Relaxed structures: Bi2WO6

Hydrostatic pressure was applied to Bi2WO6. The atoms and the lattice relaxed at each pressure.

Bi2WO6 (Aea2), at 2 GPa, relaxed in r2SCAN (doubtful: two programs disagree under PBEsol):
{"group": "Aea2", "cell": {"a": 5.469, "b": 16.355, "c": 5.469}, "sites": [["Bi", "8b", 0.0222, 0.3273, 0.5027], ["O", "8b", 0.0738, 0.3912, 0.1005], ["O", "8b", 0.2379, 0.2496, 0.7843], ["O", "8b", 0.2451, 0.02, 0.3187], ["W", "4a", 0, 0, 0.5288]]}

Bi2WO6 (Aea2), at 2 GPa, relaxed in PBEsol (doubtful: two programs disagree under PBEsol):
{"group": "Aea2", "cell": {"a": 5.453, "b": 16.287, "c": 5.436}, "sites": [["Bi", "8b", 0.0212, 0.3277, 0.5083], ["O", "8b", 0.0763, 0.3907, 0.0992], ["O", "8b", 0.2415, 0.2484, 0.7833], ["O", "8b", 0.2459, 0.0208, 0.3153], ["W", "4a", 0, 0, 0.529]]}

Bi2WO6 (Aea2), at 4 GPa, relaxed in r2SCAN (doubtful: two programs disagree under PBEsol):
{"group": "Aea2", "cell": {"a": 5.448, "b": 16.164, "c": 5.43}, "sites": [["Bi", "8b", 0.0204, 0.3279, 0.5097], ["O", "8b", 0.0703, 0.3896, 0.0961], ["O", "8b", 0.2406, 0.2488, 0.7874], ["O", "8b", 0.2465, 0.0194, 0.3143], ["W", "4a", 0, 0, 0.5263]]}

Bi2WO6 (Aea2), at 4 GPa, relaxed in PBEsol (doubtful: two programs disagree under PBEsol):
{"group": "Aea2", "cell": {"a": 5.437, "b": 16.078, "c": 5.4}, "sites": [["Bi", "8b", 0.0195, 0.3284, 0.5151], ["O", "8b", 0.0725, 0.389, 0.0947], ["O", "8b", 0.2433, 0.2477, 0.7873], ["O", "8b", 0.2471, 0.0202, 0.3105], ["W", "4a", 0, 0, 0.5261]]}

Bi2WO6 (Aea2), at 6 GPa, relaxed in r2SCAN (doubtful: two programs disagree under PBEsol):
{"group": "Aea2", "cell": {"a": 5.431, "b": 15.987, "c": 5.4}, "sites": [["Bi", "8b", 0.0189, 0.3284, 0.5153], ["O", "8b", 0.0671, 0.3882, 0.0924], ["O", "8b", 0.2426, 0.2481, 0.79], ["O", "8b", 0.2477, 0.0189, 0.3107], ["W", "4a", 0, 0, 0.5243]]}

Bi2WO6 (Aea2), at 6 GPa, relaxed in PBEsol (doubtful: two programs disagree under PBEsol):
{"group": "Aea2", "cell": {"a": 5.424, "b": 15.886, "c": 5.371}, "sites": [["Bi", "8b", 0.0181, 0.329, 0.5208], ["O", "8b", 0.0689, 0.3874, 0.0907], ["O", "8b", 0.2446, 0.2471, 0.7907], ["O", "8b", 0.2482, 0.0196, 0.3067], ["W", "4a", 0, 0, 0.5236]]}

Bi2WO6 (Aea2), at 8 GPa, relaxed in r2SCAN (doubtful: two programs disagree under PBEsol):
{"group": "Aea2", "cell": {"a": 5.417, "b": 15.821, "c": 5.375}, "sites": [["Bi", "8b", 0.0177, 0.3289, 0.5203], ["O", "8b", 0.0639, 0.3868, 0.0888], ["O", "8b", 0.2442, 0.2475, 0.7925], ["O", "8b", 0.2488, 0.0183, 0.3078], ["W", "4a", 0, 0, 0.5225]]}

Bi2WO6 (Aea2), at 8 GPa, relaxed in PBEsol (doubtful: two programs disagree under PBEsol):
{"group": "Aea2", "cell": {"a": 5.411, "b": 15.708, "c": 5.347}, "sites": [["Bi", "8b", 0.0171, 0.3295, 0.5257], ["O", "8b", 0.0656, 0.3859, 0.087], ["O", "8b", 0.2457, 0.2466, 0.7936], ["O", "8b", 0.2492, 0.0191, 0.3036], ["W", "4a", 0, 0, 0.5215]]}
